Relaxed structures: HfCoSi

Shear strain was applied to HfCoSi between [001] and [100]. The strain is the decrease of the right angle between them, in hundredths of a radian. Only the atoms relaxed in the strained cells.

HfCoSi (Pnma), +1.8% shear strain between [001] and [100], relaxed in r2SCAN (VASP):
{"group": "P2_1/m", "cell": {"a": 6.361, "b": 3.811, "c": 7.017, "beta": 91.03}, "sites": [["Co", "2e", 0.1434, 0.75, 0.5685], ["Co", "2e", 0.355, 0.25, 0.0697], ["Hf", "2e", 0.0071, 0.75, 0.1936], ["Hf", "2e", 0.4938, 0.25, 0.6963], ["Si", "2e", 0.2191, 0.25, 0.3959], ["Si", "2e", 0.2811, 0.75, 0.8945]]}

HfCoSi (Pnma), +1.8% shear strain between [001] and [100], relaxed in PBEsol (VASP):
{"group": "P2_1/m", "cell": {"a": 6.334, "b": 3.798, "c": 6.995, "beta": 91.03}, "sites": [["Co", "2e", 0.1447, 0.75, 0.5683], ["Co", "2e", 0.3538, 0.25, 0.0699], ["Hf", "2e", 0.0076, 0.75, 0.1923], ["Hf", "2e", 0.4934, 0.25, 0.6953], ["Si", "2e", 0.2187, 0.25, 0.3949], ["Si", "2e", 0.2814, 0.75, 0.8937]]}

HfCoSi (Pnma), +3.6% shear strain between [001] and [100], relaxed in r2SCAN (VASP):
{"group": "P2_1/m", "cell": {"a": 6.361, "b": 3.811, "c": 7.017, "beta": 92.06}, "sites": [["Co", "2e", 0.1428, 0.75, 0.5678], ["Co", "2e", 0.354, 0.25, 0.0703], ["Hf", "2e", 0.0075, 0.75, 0.192], ["Hf", "2e", 0.4944, 0.25, 0.6976], ["Si", "2e", 0.2189, 0.25, 0.3965], ["Si", "2e", 0.2814, 0.75, 0.8937]]}

HfCoSi (Pnma), +3.6% shear strain between [001] and [100], relaxed in PBEsol (VASP):
{"group": "P2_1/m", "cell": {"a": 6.335, "b": 3.798, "c": 6.996, "beta": 92.06}, "sites": [["Co", "2e", 0.1442, 0.75, 0.5674], ["Co", "2e", 0.3528, 0.25, 0.0707], ["Hf", "2e", 0.0079, 0.75, 0.1905], ["Hf", "2e", 0.494, 0.25, 0.6967], ["Si", "2e", 0.2184, 0.25, 0.3954], ["Si", "2e", 0.2817, 0.75, 0.8929]]}

HfCoSi (Pnma), +5.4% shear strain between [001] and [100], relaxed in r2SCAN (VASP):
{"group": "P2_1/m", "cell": {"a": 6.363, "b": 3.811, "c": 7.019, "beta": 93.09}, "sites": [["Co", "2e", 0.1425, 0.75, 0.567], ["Co", "2e", 0.3529, 0.25, 0.0709], ["Hf", "2e", 0.0078, 0.75, 0.1901], ["Hf", "2e", 0.495, 0.25, 0.6989], ["Si", "2e", 0.2186, 0.25, 0.3969], ["Si", "2e", 0.2817, 0.75, 0.8928]]}

HfCoSi (Pnma), +5.4% shear strain between [001] and [100], relaxed in PBEsol (VASP):
{"group": "P2_1/m", "cell": {"a": 6.336, "b": 3.798, "c": 6.997, "beta": 93.09}, "sites": [["Co", "2e", 0.1439, 0.75, 0.5664], ["Co", "2e", 0.3515, 0.25, 0.0715], ["Hf", "2e", 0.0082, 0.75, 0.1885], ["Hf", "2e", 0.4947, 0.25, 0.698], ["Si", "2e", 0.218, 0.25, 0.3957], ["Si", "2e", 0.2821, 0.75, 0.892]]}
